PbGeSi4N8 (R3m)

PbGeSi4N8 was modelled from SnGeSi4N8 (R3m; itself made from Si3N4 by substitution) by replacing Sn by Pb.

PBE: plane-wave DFT (VASP), gave the structure
HSE06@PBE: hybrid DFT (GPAW), at the PBE geometry
PET-MAD-S 1.6: machine-learned potential, relaxed for itself
rSCAN: meta-GGA DFT (VASP), at the PBE geometry

Computing times, on virtual CPUs of a shared server
Method | k-points | One run
PBE (VASP) | 5×5×5 | not given
rSCAN (VASP) | 5×5×5 | not given
HSE06@PBE (GPAW) | 3×3×3 | 2 min on 4 CPUs
PET-MAD-S 1.6 | n/a | 1.2 s on 1 CPU
One run is the wall time to compute the 14-atom cell from scratch, at fixed geometry with those k-points, plus any analysis of its bands, orbitals and charges, which differs between methods.

Spin-orbit coupling is left out of the properties listed below, though the crystal holds Pb.

Trigonal, R3m (No. 160, hexagonal axes), with a = 5.744 Å, c = 14.579 Å
N 9b (0.3470, 0.1735, 0.0576), 3a (0, 0, 0.3816), 9b (0.1672, 0.3343, 0.1946), 3a (0, 0, 0.8656)
Si 9b (0.5004, 0.0008, 0.1248), 3a (0, 0, 0.2408)
Ge 3a (0, 0, 0.0065)
Pb 3a (0, 0, 0.6243)

Ge has 4 N at 1.88 to 2.05 Å; Pb has 6 N at 2.16 to 2.17 Å.

Property | Method and value
Band gap (eV) | PBE gives 0.84, HSE06@PBE gives 1.99, rSCAN gives 1.28
Formation energy (eV/atom) | PBE gives −0.214, PET-MAD-S 1.6 gives −0.379
Volume per atom (Å³) | PBE gives 9.92, PET-MAD-S 1.6 gives 9.64
Bulk modulus (GPa) | PET-MAD-S 1.6 gives 235
Harmonic-mean electron mass (m_e) | PBE gives 0.326, rSCAN gives 0.329
Harmonic-mean hole mass (m_e) | PBE gives 1.00, rSCAN gives 0.98

In PBE the gap is indirect; the valence edge is mainly N p. In GPAW, PBE gives a band gap of 0.92 eV. The tight-binding model GFN1-xTB disagrees on the harmonic-mean hole mass, giving 2.94 m_e.

At 0 K, PET-MAD-S 1.6 finds no imaginary vibration at the zone centre.